Relaxed structures: CaSc2Pt3

In CaSc2Pt3, one Pt atom in 12 (14-fold site) was replaced by Co, Ni or Ag. All runs used one cell of 24 atoms, in which the atoms and the lattice relaxed.

CaSc2Pt3 (P4/mmm), relaxed in r2SCAN (our DFT code):
{"group": "P4/mmm", "cell": {"a": 3.291, "c": 10.401}, "sites": [["Ca", "1a", 0, 0, 0], ["Pt", "1d", 0.5, 0.5, 0.5], ["Pt", "2h", 0.5, 0.5, 0.1981], ["Sc", "2g", 0, 0, 0.3382]]}

CaSc2Pt3 (P4/mmm), relaxed in PBEsol (our DFT code):
{"group": "P4/mmm", "cell": {"a": 3.262, "c": 10.335}, "sites": [["Ca", "1a", 0, 0, 0], ["Pt", "1d", 0.5, 0.5, 0.5], ["Pt", "2h", 0.5, 0.5, 0.1978], ["Sc", "2g", 0, 0, 0.3383]]}

CaSc2Pt3 (P4/mmm), relaxed in BEEF-vdW (VASP):
{"group": "P4/mmm", "cell": {"a": 3.339, "c": 10.458}, "sites": [["Ca", "1a", 0, 0, 0], ["Pt", "1d", 0.5, 0.5, 0.5], ["Pt", "2h", 0.5, 0.5, 0.1982], ["Sc", "2g", 0, 0, 0.3391]]}

CaSc2Pt3 (P4/mmm), relaxed in HSE06 (our DFT code):
{"group": "P4/mmm", "cell": {"a": 3.291, "c": 10.472}, "sites": [["Ca", "1a", 0, 0, 0], ["Pt", "1d", 0.5, 0.5, 0.5], ["Pt", "2h", 0.5, 0.5, 0.2], ["Sc", "2g", 0, 0, 0.3386]]}

Co substituting for Pt (14-fold site) in CaSc2Pt3 (P4/mmm), 1 in 12, relaxed in r2SCAN (our DFT code):
{"group": "I4/mmm", "cell": {"a": 6.568, "c": 20.668}, "sites": [["Ca", "8f", 0.25, 0.25, 0.25], ["Co", "2b", 0, 0, 0.5], ["Pt", "2a", 0, 0, 0], ["Pt", "4c", 0, 0.5, 0], ["Pt", "4e", 0, 0, 0.1503], ["Pt", "4e", 0, 0, 0.3509], ["Pt", "8g", 0, 0.5, 0.1513], ["Sc", "16m", 0.2472, 0.2472, 0.4204]]}

Co substituting for Pt (14-fold site) in CaSc2Pt3 (P4/mmm), 1 in 12, relaxed in PBEsol (our DFT code):
{"group": "I4/mmm", "cell": {"a": 6.51, "c": 20.531}, "sites": [["Ca", "8f", 0.25, 0.25, 0.25], ["Co", "2b", 0, 0, 0.5], ["Pt", "2a", 0, 0, 0], ["Pt", "4c", 0, 0.5, 0], ["Pt", "4e", 0, 0, 0.1502], ["Pt", "4e", 0, 0, 0.3499], ["Pt", "8g", 0, 0.5, 0.1513], ["Sc", "16m", 0.2469, 0.2469, 0.4205]]}

Co substituting for Pt (14-fold site) in CaSc2Pt3 (P4/mmm), 1 in 12, relaxed in BEEF-vdW (VASP):
{"group": "I4/mmm", "cell": {"a": 6.643, "c": 20.876}, "sites": [["Ca", "8f", 0.25, 0.25, 0.25], ["Co", "2b", 0, 0, 0.5], ["Pt", "2a", 0, 0, 0], ["Pt", "4c", 0, 0.5, 0], ["Pt", "4e", 0, 0, 0.1503], ["Pt", "4e", 0, 0, 0.3505], ["Pt", "8g", 0, 0.5, 0.1513], ["Sc", "16m", 0.2469, 0.2469, 0.4208]]}

Co substituting for Pt (14-fold site) in CaSc2Pt3 (P4/mmm), 1 in 12, relaxed in HSE06 (our DFT code):
{"group": "I4/mmm", "cell": {"a": 6.574, "c": 20.789}, "sites": [["Ca", "8f", 0.25, 0.25, 0.25], ["Co", "2b", 0, 0, 0.5], ["Pt", "2a", 0, 0, 0], ["Pt", "4c", 0, 0.5, 0], ["Pt", "4e", 0, 0, 0.1493], ["Pt", "4e", 0, 0, 0.3523], ["Pt", "8g", 0, 0.5, 0.1504], ["Sc", "16m", 0.2473, 0.2473, 0.4207]]}

Ni substituting for Pt (14-fold site) in CaSc2Pt3 (P4/mmm), 1 in 12, relaxed in r2SCAN (our DFT code):
{"group": "I4/mmm", "cell": {"a": 6.583, "c": 20.652}, "sites": [["Ca", "8f", 0.25, 0.25, 0.25], ["Ni", "2b", 0, 0, 0.5], ["Pt", "2a", 0, 0, 0], ["Pt", "4c", 0, 0.5, 0], ["Pt", "4e", 0, 0, 0.1504], ["Pt", "4e", 0, 0, 0.351], ["Pt", "8g", 0, 0.5, 0.1512], ["Sc", "16m", 0.2485, 0.2485, 0.42]]}

Ni substituting for Pt (14-fold site) in CaSc2Pt3 (P4/mmm), 1 in 12, relaxed in PBEsol (our DFT code):
{"group": "I4/mmm", "cell": {"a": 6.525, "c": 20.522}, "sites": [["Ca", "8f", 0.25, 0.25, 0.25], ["Ni", "2b", 0, 0, 0.5], ["Pt", "2a", 0, 0, 0], ["Pt", "4c", 0, 0.5, 0], ["Pt", "4e", 0, 0, 0.1504], ["Pt", "4e", 0, 0, 0.3503], ["Pt", "8g", 0, 0.5, 0.1513], ["Sc", "16m", 0.2484, 0.2484, 0.4201]]}

Ni substituting for Pt (14-fold site) in CaSc2Pt3 (P4/mmm), 1 in 12, relaxed in BEEF-vdW (VASP):
{"group": "I4/mmm", "cell": {"a": 6.679, "c": 20.766}, "sites": [["Ca", "8f", 0.25, 0.25, 0.25], ["Ni", "2b", 0, 0, 0.5], ["Pt", "2a", 0, 0, 0], ["Pt", "4c", 0, 0.5, 0], ["Pt", "4e", 0, 0, 0.1504], ["Pt", "4e", 0, 0, 0.3512], ["Pt", "8g", 0, 0.5, 0.1512], ["Sc", "16m", 0.2484, 0.2484, 0.4205]]}

Ni substituting for Pt (14-fold site) in CaSc2Pt3 (P4/mmm), 1 in 12, relaxed in HSE06 (our DFT code):
{"group": "I4/mmm", "cell": {"a": 6.586, "c": 20.786}, "sites": [["Ca", "8f", 0.25, 0.25, 0.25], ["Ni", "2b", 0, 0, 0.5], ["Pt", "2a", 0, 0, 0], ["Pt", "4c", 0, 0.5, 0], ["Pt", "4e", 0, 0, 0.1493], ["Pt", "4e", 0, 0, 0.3513], ["Pt", "8g", 0, 0.5, 0.1502], ["Sc", "16m", 0.2488, 0.2488, 0.4202]]}

Ag substituting for Pt (14-fold site) in CaSc2Pt3 (P4/mmm), 1 in 12, relaxed in r2SCAN (our DFT code):
{"group": "I4/mmm", "cell": {"a": 6.647, "c": 20.635}, "sites": [["Ag", "2b", 0, 0, 0.5], ["Ca", "8f", 0.25, 0.25, 0.25], ["Pt", "2a", 0, 0, 0], ["Pt", "4c", 0, 0.5, 0], ["Pt", "4e", 0, 0, 0.1522], ["Pt", "4e", 0, 0, 0.3516], ["Pt", "8g", 0, 0.5, 0.1513], ["Sc", "16m", 0.2468, 0.2468, 0.0815]]}

Ag substituting for Pt (14-fold site) in CaSc2Pt3 (P4/mmm), 1 in 12, relaxed in PBEsol (our DFT code):
{"group": "I4/mmm", "cell": {"a": 6.588, "c": 20.501}, "sites": [["Ag", "2b", 0, 0, 0.5], ["Ca", "8f", 0.25, 0.25, 0.25], ["Pt", "2a", 0, 0, 0], ["Pt", "4c", 0, 0.5, 0], ["Pt", "4e", 0, 0, 0.1523], ["Pt", "4e", 0, 0, 0.3511], ["Pt", "8g", 0, 0.5, 0.1514], ["Sc", "16m", 0.247, 0.247, 0.0814]]}

Ag substituting for Pt (14-fold site) in CaSc2Pt3 (P4/mmm), 1 in 12, relaxed in BEEF-vdW (VASP):
{"group": "I4/mmm", "cell": {"a": 6.735, "c": 20.811}, "sites": [["Ag", "2b", 0, 0, 0.5], ["Ca", "8f", 0.25, 0.25, 0.25], ["Pt", "2a", 0, 0, 0], ["Pt", "4c", 0, 0.5, 0], ["Pt", "4e", 0, 0, 0.1524], ["Pt", "4e", 0, 0, 0.3518], ["Pt", "8g", 0, 0.5, 0.1514], ["Sc", "16m", 0.2464, 0.2464, 0.0813]]}

Ag substituting for Pt (14-fold site) in CaSc2Pt3 (P4/mmm), 1 in 12, relaxed in HSE06 (our DFT code):
{"group": "I4/mmm", "cell": {"a": 6.664, "c": 20.717}, "sites": [["Ag", "2b", 0, 0, 0.5], ["Ca", "8f", 0.25, 0.25, 0.25], ["Pt", "2a", 0, 0, 0], ["Pt", "4c", 0, 0.5, 0], ["Pt", "4e", 0, 0, 0.151], ["Pt", "4e", 0, 0, 0.3522], ["Pt", "8g", 0, 0.5, 0.1503], ["Sc", "16m", 0.2467, 0.2467, 0.0812]]}
